Relaxed structures: TaV2MoO6

Hydrostatic pressure was applied to TaV2MoO6. The atoms and the lattice relaxed at each pressure.

TaV2MoO6 (R3), spin-polarized, relaxed in r2SCAN (our DFT code) (doubtful):
{"group": "R3", "cell": {"a": 5.102, "c": 14.653}, "sites": [["Mo", "3a", 0, 0, 0.5056], ["O", "9b", 0.0007, 0.3469, 0.2658], ["O", "9b", 0.0067, 0.6946, 0.0931], ["Ta", "3a", 0, 0, 0.0026], ["V", "3a", 0, 0, 0.1903], ["V", "3a", 0, 0, 0.6892]]}

TaV2MoO6 (R3), spin-polarized, relaxed in r2SCAN+rVV10 (our DFT code) (doubtful):
{"group": "R3", "cell": {"a": 5.078, "c": 14.656}, "sites": [["Mo", "3a", 0, 0, 0.5058], ["O", "9b", 0.0008, 0.3455, 0.2658], ["O", "9b", 0.0059, 0.693, 0.0932], ["Ta", "3a", 0, 0, 0.0028], ["V", "3a", 0, 0, 0.19], ["V", "3a", 0, 0, 0.6889]]}

TaV2MoO6 (R3), spin-polarized, relaxed in MS1 (VASP) (doubtful):
{"group": "R3", "cell": {"a": 5.138, "c": 14.663}, "sites": [["Mo", "3a", 0, 0, 0.5055], ["O", "9b", 0.0084, 0.6961, 0.093], ["O", "9b", 0.015, 0.3334, 0.5991], ["Ta", "3a", 0, 0, 0.0026], ["V", "3a", 0, 0, 0.1905], ["V", "3a", 0, 0, 0.6895]]}

TaV2MoO6 (R3), spin-polarized, relaxed in HSE06 (VASP) (doubtful):
{"group": "R3", "cell": {"a": 5.164, "c": 14.486}, "sites": [["Mo", "3a", 0, 0, 0.5042], ["O", "9b", 0.0012, 0.3559, 0.2654], ["O", "9b", 0.013, 0.7034, 0.0927], ["Ta", "3a", 0, 0, 0.0016], ["V", "3a", 0, 0, 0.1925], ["V", "3a", 0, 0, 0.6918]]}

TaV2MoO6 (R3), spin-polarized, relaxed in vdW-DF-cx (SIESTA) (doubtful):
{"group": "R3", "cell": {"a": 4.891, "c": 15.218}, "sites": [["Mo", "3a", 0, 0, 0.4917], ["O", "9b", 0.0001, 0.3309, 0.4013], ["O", "9b", 0.0034, 0.6795, 0.9059], ["Ta", "3a", 0, 0, 0.9939], ["V", "3a", 0, 0, 0.3147], ["V", "3a", 0, 0, 0.8138]]}

TaV2MoO6 (R3), at 2.5 GPa, spin-polarized, relaxed in r2SCAN (our DFT code) (doubtful):
{"group": "R3", "cell": {"a": 5.072, "c": 14.637}, "sites": [["Mo", "3a", 0, 0, 0.5059], ["O", "9b", 0.0007, 0.3451, 0.2658], ["O", "9b", 0.0057, 0.6926, 0.0932], ["Ta", "3a", 0, 0, 0.0028], ["V", "3a", 0, 0, 0.19], ["V", "3a", 0, 0, 0.6888]]}

TaV2MoO6 (R3), at 2.5 GPa, spin-polarized, relaxed in PBEsol (our DFT code) (doubtful):
{"group": "R3", "cell": {"a": 4.838, "c": 15.177}, "sites": [["Mo", "3a", 0, 0, 0.5089], ["O", "9b", 0.0028, 0.3356, 0.265], ["O", "9b", 0.0109, 0.6708, 0.7612], ["Ta", "3a", 0, 0, 0.007], ["V", "3a", 0, 0, 0.1856], ["V", "3a", 0, 0, 0.6846]]}

TaV2MoO6 (R3), at 2.5 GPa, spin-polarized, relaxed in r2SCAN+rVV10 (our DFT code) (doubtful):
{"group": "R3", "cell": {"a": 5.048, "c": 14.642}, "sites": [["Mo", "3a", 0, 0, 0.494], ["O", "9b", 0.0102, 0.3341, 0.0675], ["O", "9b", 0.0244, 0.6715, 0.5734], ["Ta", "3a", 0, 0, 0.997], ["V", "3a", 0, 0, 0.3115], ["V", "3a", 0, 0, 0.8103]]}

TaV2MoO6 (R3), at 2.5 GPa, spin-polarized, relaxed in HSE06 (VASP) (doubtful):
{"group": "R3", "cell": {"a": 5.137, "c": 14.455}, "sites": [["Mo", "3a", 0, 0, 0.5044], ["O", "9b", 0.0012, 0.3543, 0.2654], ["O", "9b", 0.012, 0.7016, 0.0928], ["Ta", "3a", 0, 0, 0.0018], ["V", "3a", 0, 0, 0.1921], ["V", "3a", 0, 0, 0.6914]]}

TaV2MoO6 (R3), at 5 GPa, spin-polarized, relaxed in r2SCAN (our DFT code) (doubtful):
{"group": "R3", "cell": {"a": 5.042, "c": 14.628}, "sites": [["Mo", "3a", 0, 0, 0.5061], ["O", "9b", 0.0007, 0.3434, 0.2658], ["O", "9b", 0.0048, 0.6908, 0.0933], ["Ta", "3a", 0, 0, 0.003], ["V", "3a", 0, 0, 0.1896], ["V", "3a", 0, 0, 0.6884]]}

TaV2MoO6 (R3), at 5 GPa, spin-polarized, relaxed in PBEsol (our DFT code) (doubtful):
{"group": "R3", "cell": {"a": 4.814, "c": 15.165}, "sites": [["Mo", "3a", 0, 0, 0.4911], ["O", "9b", 0.0011, 0.336, 0.0684], ["O", "9b", 0.0049, 0.6768, 0.9054], ["Ta", "3a", 0, 0, 0.9929], ["V", "3a", 0, 0, 0.3156], ["V", "3a", 0, 0, 0.8146]]}

TaV2MoO6 (R3), at 5 GPa, spin-polarized, relaxed in r2SCAN+rVV10 (our DFT code) (doubtful):
{"group": "R3", "cell": {"a": 5.018, "c": 14.636}, "sites": [["Mo", "3a", 0, 0, 0.5063], ["O", "9b", 0.0008, 0.3419, 0.2658], ["O", "9b", 0.0039, 0.6892, 0.0934], ["Ta", "3a", 0, 0, 0.0032], ["V", "3a", 0, 0, 0.1893], ["V", "3a", 0, 0, 0.6881]]}

TaV2MoO6 (R3), at 5 GPa, spin-polarized, relaxed in HSE06 (VASP) (doubtful):
{"group": "R3", "cell": {"a": 5.111, "c": 14.427}, "sites": [["Mo", "3a", 0, 0, 0.4953], ["O", "9b", 0.0192, 0.3346, 0.0679], ["O", "9b", 0.0332, 0.6777, 0.5737], ["Ta", "3a", 0, 0, 0.998], ["V", "3a", 0, 0, 0.3089], ["V", "3a", 0, 0, 0.8082]]}

TaV2MoO6 (R3), at 7.5 GPa, spin-polarized, relaxed in r2SCAN (our DFT code) (doubtful):
{"group": "R3", "cell": {"a": 5.013, "c": 14.623}, "sites": [["Mo", "3a", 0, 0, 0.4937], ["O", "9b", 0.0084, 0.334, 0.0675], ["O", "9b", 0.0223, 0.6705, 0.5732], ["Ta", "3a", 0, 0, 0.9967], ["V", "3a", 0, 0, 0.312], ["V", "3a", 0, 0, 0.8108]]}

TaV2MoO6 (R3), at 7.5 GPa, spin-polarized, relaxed in PBEsol (our DFT code) (doubtful: it relaxed to a cell whose proportions differ from the given one's by over 8%):
{"group": "R3", "cell": {"a": 4.791, "c": 15.152}, "sites": [["Mo", "3a", 0, 0, 0.509], ["O", "9b", 0.0024, 0.3334, 0.2649], ["O", "9b", 0.0094, 0.6723, 0.7614], ["Ta", "3a", 0, 0, 0.0073], ["V", "3a", 0, 0, 0.1852], ["V", "3a", 0, 0, 0.6842]]}

TaV2MoO6 (R3), at 7.5 GPa, spin-polarized, relaxed in r2SCAN+rVV10 (our DFT code) (doubtful):
{"group": "R3", "cell": {"a": 4.99, "c": 14.634}, "sites": [["Mo", "3a", 0, 0, 0.4935], ["O", "9b", 0.007, 0.3341, 0.0675], ["O", "9b", 0.0207, 0.6697, 0.5732], ["Ta", "3a", 0, 0, 0.9966], ["V", "3a", 0, 0, 0.3123], ["V", "3a", 0, 0, 0.8111]]}

TaV2MoO6 (R3), at 7.5 GPa, spin-polarized, relaxed in MS1 (VASP) (doubtful):
{"group": "R3", "cell": {"a": 5.045, "c": 14.628}, "sites": [["Mo", "3a", 0, 0, 0.4938], ["O", "9b", 0.0095, 0.3334, 0.0675], ["O", "9b", 0.0235, 0.672, 0.5733], ["Ta", "3a", 0, 0, 0.9967], ["V", "3a", 0, 0, 0.3118], ["V", "3a", 0, 0, 0.8106]]}

TaV2MoO6 (R3), at 7.5 GPa, spin-polarized, relaxed in HSE06 (VASP) (doubtful):
{"group": "R3", "cell": {"a": 5.085, "c": 14.404}, "sites": [["Mo", "3a", 0, 0, 0.5049], ["O", "9b", 0.0012, 0.3509, 0.2655], ["O", "9b", 0.0101, 0.6981, 0.093], ["Ta", "3a", 0, 0, 0.0021], ["V", "3a", 0, 0, 0.1915], ["V", "3a", 0, 0, 0.6907]]}

TaV2MoO6 (R3), at 7.5 GPa, spin-polarized, relaxed in vdW-DF-cx (SIESTA) (doubtful):
{"group": "R3", "cell": {"a": 4.812, "c": 15.192}, "sites": [["Mo", "3a", 0, 0, 0.5087], ["O", "9b", 0.0009, 0.3363, 0.9318], ["O", "9b", 0.0104, 0.6725, 0.7612], ["Ta", "3a", 0, 0, 0.0068], ["V", "3a", 0, 0, 0.1855], ["V", "3a", 0, 0, 0.6846]]}
